Relaxed structures: Cd6S2Se3Te

A uniaxial stress strained Cd6S2Se3Te along [001]. Positive strain is tensile. Indices refer to the conventional cell of the ordered crystal (Pm). The atoms and the rest of the lattice relaxed, so that the only stress is the imposed one.

Cd6S2Se3Te (Pm), -1.6% uniaxial strain along [001], relaxed in r2SCAN (VASP):
{"group": "Pm", "cell": {"a": 7.528, "b": 4.356, "c": 10.426, "beta": 90.23}, "sites": [["Cd", "1a", 0.0219, 0, 0.0034], ["Cd", "1a", 0.3447, 0, 0.6707], ["Cd", "1a", 0.6639, 0, 0.3324], ["Cd", "1b", 0.1683, 0.5, 0.34], ["Cd", "1b", 0.4789, 0.5, 0.9986], ["Cd", "1b", 0.8233, 0.5, 0.6453], ["S", "1a", 0.3371, 0, 0.9174], ["S", "1a", 0.6627, 0, 0.5778], ["Se", "1a", 0.0019, 0, 0.2576], ["Se", "1b", 0.1711, 0.5, 0.5922], ["Se", "1b", 0.4966, 0.5, 0.2517], ["Te", "1b", 0.8296, 0.5, 0.913]]}

Cd6S2Se3Te (Pm), -1.6% uniaxial strain along [001], relaxed in PBEsol (VASP):
{"group": "Pm", "cell": {"a": 7.468, "b": 4.318, "c": 10.339, "beta": 90.16}, "sites": [["Cd", "1a", 0.0226, 0, 0.003], ["Cd", "1a", 0.3445, 0, 0.6706], ["Cd", "1a", 0.6637, 0, 0.3329], ["Cd", "1b", 0.168, 0.5, 0.3399], ["Cd", "1b", 0.4793, 0.5, 0.9986], ["Cd", "1b", 0.8227, 0.5, 0.6456], ["S", "1a", 0.3378, 0, 0.9172], ["S", "1a", 0.6626, 0, 0.5782], ["Se", "1a", 0.0015, 0, 0.2571], ["Se", "1b", 0.1706, 0.5, 0.5923], ["Se", "1b", 0.4966, 0.5, 0.2517], ["Te", "1b", 0.83, 0.5, 0.9131]]}

Cd6S2Se3Te (Pm), -0.8% uniaxial strain along [001], relaxed in r2SCAN (VASP):
{"group": "Pm", "cell": {"a": 7.509, "b": 4.346, "c": 10.511, "beta": 90.22}, "sites": [["Cd", "1a", 0.0217, 0, 0.0045], ["Cd", "1a", 0.3442, 0, 0.6719], ["Cd", "1a", 0.6636, 0, 0.3335], ["Cd", "1b", 0.1686, 0.5, 0.3403], ["Cd", "1b", 0.4794, 0.5, 0.9991], ["Cd", "1b", 0.8234, 0.5, 0.6459], ["S", "1a", 0.337, 0, 0.9169], ["S", "1a", 0.6623, 0, 0.5773], ["Se", "1a", 0.0017, 0, 0.2569], ["Se", "1b", 0.1713, 0.5, 0.591], ["Se", "1b", 0.4968, 0.5, 0.2508], ["Te", "1b", 0.83, 0.5, 0.912]]}

Cd6S2Se3Te (Pm), -0.8% uniaxial strain along [001], relaxed in PBEsol (VASP):
{"group": "Pm", "cell": {"a": 7.448, "b": 4.307, "c": 10.423, "beta": 90.15}, "sites": [["Cd", "1a", 0.0223, 0, 0.0041], ["Cd", "1a", 0.344, 0, 0.6718], ["Cd", "1a", 0.6636, 0, 0.3339], ["Cd", "1b", 0.1685, 0.5, 0.3403], ["Cd", "1b", 0.4798, 0.5, 0.9991], ["Cd", "1b", 0.8227, 0.5, 0.6461], ["S", "1a", 0.3376, 0, 0.9168], ["S", "1a", 0.662, 0, 0.5776], ["Se", "1a", 0.0016, 0, 0.2565], ["Se", "1b", 0.1707, 0.5, 0.5912], ["Se", "1b", 0.4969, 0.5, 0.2507], ["Te", "1b", 0.8303, 0.5, 0.912]]}

Cd6S2Se3Te (Pm), +0.8% uniaxial strain along [001], relaxed in r2SCAN (VASP):
{"group": "Pm", "cell": {"a": 7.47, "b": 4.325, "c": 10.68, "beta": 90.21}, "sites": [["Cd", "1a", 0.021, 0, 0.0065], ["Cd", "1a", 0.3433, 0, 0.6741], ["Cd", "1a", 0.663, 0, 0.3357], ["Cd", "1b", 0.1692, 0.5, 0.341], ["Cd", "1b", 0.4804, 0.5, 0.0001], ["Cd", "1b", 0.8237, 0.5, 0.6468], ["S", "1a", 0.3366, 0, 0.9162], ["S", "1a", 0.6615, 0, 0.5765], ["Se", "1a", 0.0014, 0, 0.2557], ["Se", "1b", 0.1718, 0.5, 0.5887], ["Se", "1b", 0.4973, 0.5, 0.249], ["Te", "1b", 0.8307, 0.5, 0.9099]]}

Cd6S2Se3Te (Pm), +0.8% uniaxial strain along [001], relaxed in PBEsol (VASP):
{"group": "Pm", "cell": {"a": 7.409, "b": 4.287, "c": 10.591, "beta": 90.14}, "sites": [["Cd", "1a", 0.0215, 0, 0.0062], ["Cd", "1a", 0.343, 0, 0.674], ["Cd", "1a", 0.6632, 0, 0.3361], ["Cd", "1b", 0.1694, 0.5, 0.3408], ["Cd", "1b", 0.4805, 0.5, 0], ["Cd", "1b", 0.823, 0.5, 0.6471], ["S", "1a", 0.337, 0, 0.916], ["S", "1a", 0.6612, 0, 0.5768], ["Se", "1a", 0.0014, 0, 0.2554], ["Se", "1b", 0.1712, 0.5, 0.5888], ["Se", "1b", 0.4977, 0.5, 0.2489], ["Te", "1b", 0.8309, 0.5, 0.9099]]}

Cd6S2Se3Te (Pm), +1.6% uniaxial strain along [001], relaxed in r2SCAN (VASP):
{"group": "Pm", "cell": {"a": 7.451, "b": 4.315, "c": 10.765, "beta": 90.21}, "sites": [["Cd", "1a", 0.0206, 0, 0.0074], ["Cd", "1a", 0.3429, 0, 0.6751], ["Cd", "1a", 0.6628, 0, 0.3366], ["Cd", "1b", 0.1695, 0.5, 0.3413], ["Cd", "1b", 0.4808, 0.5, 0.0006], ["Cd", "1b", 0.8238, 0.5, 0.6472], ["S", "1a", 0.3364, 0, 0.9158], ["S", "1a", 0.6611, 0, 0.576], ["Se", "1a", 0.0014, 0, 0.2551], ["Se", "1b", 0.1721, 0.5, 0.5877], ["Se", "1b", 0.4976, 0.5, 0.2482], ["Te", "1b", 0.831, 0.5, 0.9089]]}

Cd6S2Se3Te (Pm), +1.6% uniaxial strain along [001], relaxed in PBEsol (VASP):
{"group": "Pm", "cell": {"a": 7.39, "b": 4.277, "c": 10.675, "beta": 90.14}, "sites": [["Cd", "1a", 0.0211, 0, 0.0071], ["Cd", "1a", 0.3427, 0, 0.6751], ["Cd", "1a", 0.6628, 0, 0.3371], ["Cd", "1b", 0.1696, 0.5, 0.3412], ["Cd", "1b", 0.4809, 0.5, 0.0005], ["Cd", "1b", 0.8232, 0.5, 0.6475], ["S", "1a", 0.3368, 0, 0.9156], ["S", "1a", 0.6609, 0, 0.5763], ["Se", "1a", 0.0012, 0, 0.2548], ["Se", "1b", 0.1716, 0.5, 0.5877], ["Se", "1b", 0.4979, 0.5, 0.2481], ["Te", "1b", 0.8312, 0.5, 0.9089]]}

Cd6S2Se3Te (Pm), +1.6% uniaxial strain along [001], other dimensions held, relaxed in r2SCAN (VASP):
{"group": "Pm", "cell": {"a": 7.488, "b": 4.336, "c": 10.765, "beta": 90.22}, "sites": [["Cd", "1a", 0.0208, 0, 0.0068], ["Cd", "1a", 0.3429, 0, 0.6745], ["Cd", "1a", 0.6631, 0, 0.3363], ["Cd", "1b", 0.1694, 0.5, 0.341], ["Cd", "1b", 0.4807, 0.5, 0.0005], ["Cd", "1b", 0.8238, 0.5, 0.6473], ["S", "1a", 0.3364, 0, 0.916], ["S", "1a", 0.6614, 0, 0.5763], ["Se", "1a", 0.0015, 0, 0.2552], ["Se", "1b", 0.1718, 0.5, 0.588], ["Se", "1b", 0.4975, 0.5, 0.2487], ["Te", "1b", 0.8308, 0.5, 0.9095]]}

Cd6S2Se3Te (Pm), +1.6% uniaxial strain along [001], other dimensions held, relaxed in PBEsol (VASP):
{"group": "Pm", "cell": {"a": 7.429, "b": 4.297, "c": 10.675, "beta": 90.15}, "sites": [["Cd", "1a", 0.0214, 0, 0.0065], ["Cd", "1a", 0.3427, 0, 0.6743], ["Cd", "1a", 0.6631, 0, 0.3368], ["Cd", "1b", 0.1694, 0.5, 0.3408], ["Cd", "1b", 0.4808, 0.5, 0.0003], ["Cd", "1b", 0.8232, 0.5, 0.6477], ["S", "1a", 0.3369, 0, 0.9158], ["S", "1a", 0.6612, 0, 0.5766], ["Se", "1a", 0.0013, 0, 0.2549], ["Se", "1b", 0.1712, 0.5, 0.588], ["Se", "1b", 0.4977, 0.5, 0.2486], ["Te", "1b", 0.831, 0.5, 0.9097]]}
